ScAgZrS4 (Imma)

This crystal was built from ScAgTiS4 (Imma) by replacing Ti by Zr.

Structure relaxed by r2SCAN in our DFT code. Also run on that structure: the hybrid HSE06 (our DFT code).

Computing times, on virtual CPUs of a shared AMD EPYC server
Method | k-points | One run
r2SCAN (our DFT code) | 5×5×5 | 83 s on 1 CPU
r2SCAN+rVV10 (our DFT code) | 5×5×5 | 52 s on 1 CPU
TASK (GPAW) | 5×5×5 | not given
HSEsol (our DFT code) | 3×3×3 | 45 s on 2 CPUs
HSE06 (our DFT code) | 3×3×3 | 46 s on 2 CPUs
One run is the wall time to compute the 14-atom cell from scratch, at fixed geometry with those k-points, plus any analysis of its bands, orbitals and charges, which differs between methods.

The formation energy's elemental references include the S8 molecule. For the thermal conductivity, force constants were fitted to randomly displaced supercells, with k-meshes of their own, for the phonons' Boltzmann equation with three-phonon, four-phonon and isotope scattering. The crystal is perfect, ordered and at its 0 K volume, and conduction and scattering by electrons are left out. With r2SCAN or PBEsol, half of about 90 measured crystals came within a fifth and nine in ten within a factor of 2, not counting the softest and most anharmonic, for which no value is given. Heat that tunnels between modes is added, by Wigner's formula. A learned potential lacks long-range dipole forces, and is typically 10 to 25% from DFT.

The crystal is orthorhombic (Imma). Its primitive cell in extended XYZ format, in Å:
14
Lattice="-3.7941 3.7966 5.3688 3.7941 -3.7966 5.3688 3.7941 3.7966 -5.3688" pbc="T T T"
S 0 3.941 2.605
S 3.794 -0.144 2.764
S 3.794 3.653 -2.764
S 0 0.144 8.133
S 1.744 5.695 0.13
S 2.05 -1.898 5.239
S 2.05 1.898 5.498
S 1.744 1.898 -0.13
Sc 0 3.797 0
Sc 0 0 0
Zr 1.897 -1.898 2.684
Zr 1.897 1.898 -2.684
Ag 3.794 1.898 1.292
Ag 0 1.898 4.077

Property | Method and value
Band gap (eV) | r2SCAN gives 0.83, HSE06 gives 1.39
Formation energy (eV/atom) | r2SCAN gives −1.650
Volume per atom (Å³) | r2SCAN gives 22.10
Mean lattice thermal conductivity at 300 K (W/(m K)) | r2SCAN gives 2.37

In r2SCAN the gap is direct; the valence edge is mainly S p and Ag d. PBEsol in our DFT code disagrees on the band gap, giving 0.33 eV. Local-orbital PBEsol in the program SIESTA disagrees on the band gap, giving 0.36 eV.

At 0 K, r2SCAN finds no imaginary vibration at the zone centre.